Relaxed structures: Ge5Se2Te3

In Ge5Se2Te3, every Ge atom was replaced by Sn or Pb. Each began in the structure of Ge5Se2Te3, and the atoms and the lattice relaxed within its symmetry.

Sn5Se2Te3 (R-3m), relaxed in PBEsol (VASP):
{"group": "R-3m", "cell": {"a": 4.353, "c": 53.167}, "sites": [["Se", "6c", 0, 0, 0.3025], ["Sn", "3a", 0, 0, 0], ["Sn", "6c", 0, 0, 0.2018], ["Sn", "6c", 0, 0, 0.3946], ["Te", "3b", 0, 0, 0.5], ["Te", "6c", 0, 0, 0.0965]]}

Pb5Se2Te3 (R-3m), relaxed in r2SCAN (VASP):
{"group": "R-3m", "cell": {"a": 4.52, "c": 55.301}, "sites": [["Pb", "3a", 0, 0, 0], ["Pb", "6c", 0, 0, 0.2016], ["Pb", "6c", 0, 0, 0.395], ["Se", "6c", 0, 0, 0.3023], ["Te", "3b", 0, 0, 0.5], ["Te", "6c", 0, 0, 0.0968]]}

Pb5Se2Te3 (R-3m), relaxed in PBEsol (VASP):
{"group": "R-3m", "cell": {"a": 4.458, "c": 54.567}, "sites": [["Pb", "3a", 0, 0, 0], ["Pb", "6c", 0, 0, 0.2017], ["Pb", "6c", 0, 0, 0.3949], ["Se", "6c", 0, 0, 0.3024], ["Te", "3b", 0, 0, 0.5], ["Te", "6c", 0, 0, 0.0968]]}

Sn5Se2Te3 (R-3m), held on the lattice of Ge5Se2Te3, relaxed in r2SCAN (VASP):
{"group": "R-3m", "cell": {"a": 4.127, "c": 50.366}, "sites": [["Se", "6c", 0, 0, 0.3028], ["Sn", "3a", 0, 0, 0], ["Sn", "6c", 0, 0, 0.2019], ["Sn", "6c", 0, 0, 0.3942], ["Te", "3b", 0, 0, 0.5], ["Te", "6c", 0, 0, 0.0961]]}

Sn5Se2Te3 (R-3m), held on the lattice of Ge5Se2Te3, relaxed in PBEsol (VASP):
{"group": "R-3m", "cell": {"a": 4.083, "c": 49.84}, "sites": [["Se", "6c", 0, 0, 0.303], ["Sn", "3a", 0, 0, 0], ["Sn", "6c", 0, 0, 0.2021], ["Sn", "6c", 0, 0, 0.3939], ["Te", "3b", 0, 0, 0.5], ["Te", "6c", 0, 0, 0.0959]]}
